Relaxed structures: Nb3S4

In Nb3S4, one Nb atom in 12 was replaced by Fe, Cu or Ru. All runs used one cell of 28 atoms, in which the atoms and the lattice relaxed.

Fe substituting for Nb in Nb3S4 (P63/m), 1 in 12, spin-polarized, relaxed in r2SCAN:
28
Lattice="0 0 6.7958 9.6232 0.0075 0 4.8181 8.3492 0" pbc="T T T"
S 6.453 0.489 0.849
Fe 4.134 0.734 0.849
S 1.963 2.429 0.849
Nb 6.74 3.151 0.849
Nb 3.561 4.314 0.849
S 5.911 5.485 0.849
S 9.639 5.582 0.849
S 4.804 2.782 2.54
S 8.5 2.894 2.548
Nb 7.69 5.241 2.516
Nb 10.885 4.063 2.552
S 12.507 5.952 2.561
Nb 10.314 7.396 2.61
S 7.908 7.886 2.551
S 6.573 0.514 4.247
Nb 4.137 0.951 4.247
S 1.951 2.421 4.247
Nb 6.737 3.156 4.247
Nb 3.584 4.299 4.247
S 5.95 5.502 4.247
S 9.627 5.541 4.247
S 8.5 2.894 5.946
Nb 10.885 4.063 5.943
S 12.507 5.952 5.934
Nb 10.314 7.396 5.884
S 7.908 7.886 5.943
S 4.804 2.782 5.955
Nb 7.69 5.241 5.979

Fe substituting for Nb in Nb3S4 (P63/m), 1 in 12, spin-polarized, relaxed in PBEsol:
28
Lattice="0 0 6.6558 9.5471 -0.0166 0 4.7592 8.246 0" pbc="T T T"
S 6.413 0.502 0.832
Fe 4.145 0.697 0.832
S 1.957 2.38 0.832
Nb 6.653 3.085 0.832
Nb 3.548 4.255 0.832
S 5.834 5.409 0.832
S 9.553 5.487 0.832
S 4.746 2.719 2.464
S 8.428 2.857 2.5
Nb 10.761 3.994 2.502
Nb 7.642 5.203 2.451
S 12.381 5.863 2.509
Nb 10.222 7.271 2.517
S 7.83 7.782 2.468
S 6.514 0.493 4.16
Nb 4.091 0.953 4.16
S 1.939 2.372 4.16
Nb 6.64 3.079 4.16
Nb 3.574 4.231 4.16
S 5.881 5.423 4.16
S 9.529 5.468 4.16
S 8.428 2.857 5.819
Nb 10.761 3.994 5.817
S 12.381 5.863 5.811
Nb 10.222 7.271 5.803
S 4.746 2.719 5.856
Nb 7.642 5.203 5.869
S 7.83 7.782 5.852

Fe substituting for Nb in Nb3S4 (P63/m), 1 in 12, spin-polarized, relaxed in HSE06:
28
Lattice="0 0 6.7573 9.5543 0.0119 0 4.7875 8.3164 0" pbc="T T T"
S 6.416 0.483 0.845
Fe 4.083 0.751 0.845
S 1.953 2.426 0.845
Nb 6.699 3.144 0.845
Nb 3.534 4.305 0.845
S 5.876 5.461 0.845
S 9.572 5.566 0.845
S 4.772 2.776 2.526
S 8.446 2.883 2.534
Nb 10.81 4.056 2.538
Nb 7.638 5.213 2.513
S 12.42 5.938 2.55
Nb 10.244 7.37 2.605
S 7.847 7.84 2.555
S 6.527 0.522 4.223
Nb 4.109 0.943 4.223
S 1.941 2.414 4.223
Nb 6.692 3.151 4.223
Nb 3.56 4.284 4.223
S 5.903 5.48 4.223
S 9.564 5.516 4.223
Nb 10.244 7.37 5.842
S 4.772 2.776 5.92
S 8.446 2.883 5.912
Nb 10.81 4.056 5.908
Nb 7.638 5.213 5.934
S 12.42 5.938 5.897
S 7.847 7.84 5.892

Cu substituting for Nb in Nb3S4 (P63/m), 1 in 12, relaxed in r2SCAN:
28
Lattice="0 0 6.8526 9.5827 -0.0171 0 4.7767 8.3868 0" pbc="T T T"
Cu 4.024 0.47 0.857
S 6.312 0.451 0.857
S 1.941 2.498 0.857
Nb 6.69 3.163 0.857
Nb 3.553 4.355 0.857
S 5.908 5.506 0.857
S 9.602 5.607 0.857
S 4.778 2.819 2.576
S 8.439 2.894 2.566
Nb 10.824 4.076 2.579
Nb 7.664 5.255 2.553
S 12.464 5.956 2.592
S 7.867 7.897 2.632
Nb 10.273 7.388 2.724
S 6.545 0.537 4.283
Nb 4.119 0.971 4.283
S 1.936 2.463 4.283
Nb 6.693 3.191 4.283
Nb 3.582 4.33 4.283
S 5.932 5.538 4.283
S 9.576 5.526 4.283
Nb 10.273 7.388 5.842
S 7.867 7.897 5.934
S 4.778 2.819 5.99
S 8.439 2.894 6
Nb 10.824 4.076 5.987
Nb 7.664 5.255 6.013
S 12.464 5.956 5.974

Cu substituting for Nb in Nb3S4 (P63/m), 1 in 12, relaxed in PBEsol:
28
Lattice="0 0 6.7379 9.4915 -0.0173 0 4.7309 8.2878 0" pbc="T T T"
Cu 3.951 0.486 0.842
S 6.244 0.488 0.842
S 1.956 2.45 0.842
Nb 6.62 3.109 0.842
Nb 3.556 4.301 0.842
S 5.85 5.439 0.842
S 9.516 5.541 0.842
S 4.73 2.768 2.515
S 8.377 2.863 2.526
Nb 10.701 4.034 2.539
Nb 7.619 5.224 2.517
S 12.339 5.893 2.546
Nb 10.173 7.282 2.648
S 7.765 7.795 2.602
S 6.482 0.522 4.211
Nb 4.071 0.999 4.211
S 1.926 2.423 4.211
Nb 6.613 3.12 4.211
Nb 3.578 4.268 4.211
S 5.862 5.456 4.211
S 9.481 5.469 4.211
Nb 10.173 7.282 5.774
S 7.765 7.795 5.82
S 4.73 2.768 5.907
S 8.377 2.863 5.896
Nb 10.701 4.034 5.884
Nb 7.619 5.224 5.905
S 12.339 5.893 5.876

Cu substituting for Nb in Nb3S4 (P63/m), 1 in 12, relaxed in HSE06:
28
Lattice="0 0 6.8021 9.5131 -0.0126 0 4.7458 8.3581 0" pbc="T T T"
Cu 3.969 0.519 0.85
S 6.281 0.453 0.85
S 1.935 2.484 0.85
Nb 6.646 3.153 0.85
Nb 3.523 4.343 0.85
S 5.868 5.481 0.85
S 9.536 5.594 0.85
S 8.385 2.886 2.548
Nb 7.614 5.228 2.539
S 4.743 2.813 2.556
Nb 10.752 4.066 2.555
S 12.374 5.947 2.574
S 7.812 7.852 2.625
Nb 10.198 7.374 2.705
S 6.496 0.545 4.251
Nb 4.087 0.958 4.251
S 1.927 2.453 4.251
Nb 6.643 3.186 4.251
Nb 3.555 4.317 4.251
S 5.889 5.517 4.251
S 9.515 5.502 4.251
Nb 10.198 7.374 5.797
S 4.743 2.813 5.946
Nb 10.752 4.066 5.948
S 12.374 5.947 5.929
S 7.812 7.852 5.878
S 8.385 2.886 5.955
Nb 7.614 5.228 5.964

Ru substituting for Nb in Nb3S4 (P63/m), 1 in 12, relaxed in r2SCAN:
28
Lattice="0 0 6.7651 9.6648 0.0061 0 4.8377 8.3251 0" pbc="T T T"
S 6.458 0.458 0.846
Ru 4.128 0.891 0.846
S 2.018 2.363 0.846
Nb 6.792 3.148 0.846
Nb 3.55 4.324 0.846
S 5.918 5.473 0.846
S 9.677 5.567 0.846
S 4.833 2.772 2.488
S 8.555 2.874 2.534
Nb 10.962 4.022 2.504
Nb 7.713 5.208 2.478
S 7.947 7.884 2.515
S 12.539 5.948 2.56
Nb 10.334 7.381 2.627
S 6.595 0.519 4.228
Nb 4.161 0.945 4.228
S 1.964 2.4 4.228
Nb 6.787 3.119 4.228
Nb 3.576 4.285 4.228
S 5.98 5.472 4.228
S 9.668 5.494 4.228
Nb 10.334 7.381 5.829
S 8.555 2.874 5.922
S 12.539 5.948 5.896
S 7.947 7.884 5.942
S 4.833 2.772 5.968
Nb 10.962 4.022 5.952
Nb 7.713 5.208 5.979

Ru substituting for Nb in Nb3S4 (P63/m), 1 in 12, relaxed in PBEsol:
28
Lattice="0 0 6.6875 9.5353 0.0067 0 4.7735 8.2142 0" pbc="T T T"
S 6.399 0.473 0.836
Ru 4.072 0.868 0.836
S 1.983 2.333 0.836
Nb 6.687 3.089 0.836
Nb 3.536 4.264 0.836
S 5.836 5.407 0.836
S 9.552 5.494 0.836
S 4.766 2.729 2.452
S 8.443 2.837 2.51
Nb 10.783 3.98 2.483
Nb 7.634 5.172 2.451
S 12.38 5.872 2.532
S 7.819 7.77 2.494
Nb 10.205 7.258 2.568
S 6.51 0.503 4.18
Nb 4.094 0.965 4.18
S 1.932 2.361 4.18
Nb 6.665 3.052 4.18
Nb 3.568 4.216 4.18
S 5.896 5.404 4.18
S 9.535 5.424 4.18
S 8.443 2.837 5.849
S 12.38 5.872 5.827
Nb 10.205 7.258 5.792
S 4.766 2.729 5.908
Nb 10.783 3.98 5.877
Nb 7.634 5.172 5.908
S 7.819 7.77 5.866

Ru substituting for Nb in Nb3S4 (P63/m), 1 in 12, relaxed in HSE06:
28
Lattice="0 0 6.7005 9.6067 -0.0175 0 4.7883 8.2911 0" pbc="T T T"
S 6.404 0.443 0.838
Ru 4.089 0.939 0.838
S 2.009 2.345 0.838
Nb 6.746 3.119 0.838
Nb 3.507 4.315 0.838
S 5.88 5.431 0.838
S 9.612 5.525 0.838
S 4.789 2.747 2.45
S 8.5 2.847 2.512
Nb 10.89 3.976 2.495
Nb 7.661 5.166 2.465
S 12.443 5.907 2.541
S 7.888 7.844 2.49
Nb 10.251 7.339 2.627
S 6.555 0.52 4.188
Nb 4.146 0.942 4.188
S 1.955 2.369 4.188
Nb 6.738 3.088 4.188
Nb 3.532 4.262 4.188
S 5.923 5.424 4.188
S 9.592 5.453 4.188
Nb 10.251 7.339 5.749
S 12.443 5.907 5.835
S 4.789 2.747 5.926
S 8.5 2.847 5.864
Nb 10.89 3.976 5.88
Nb 7.661 5.166 5.91
S 7.888 7.844 5.886
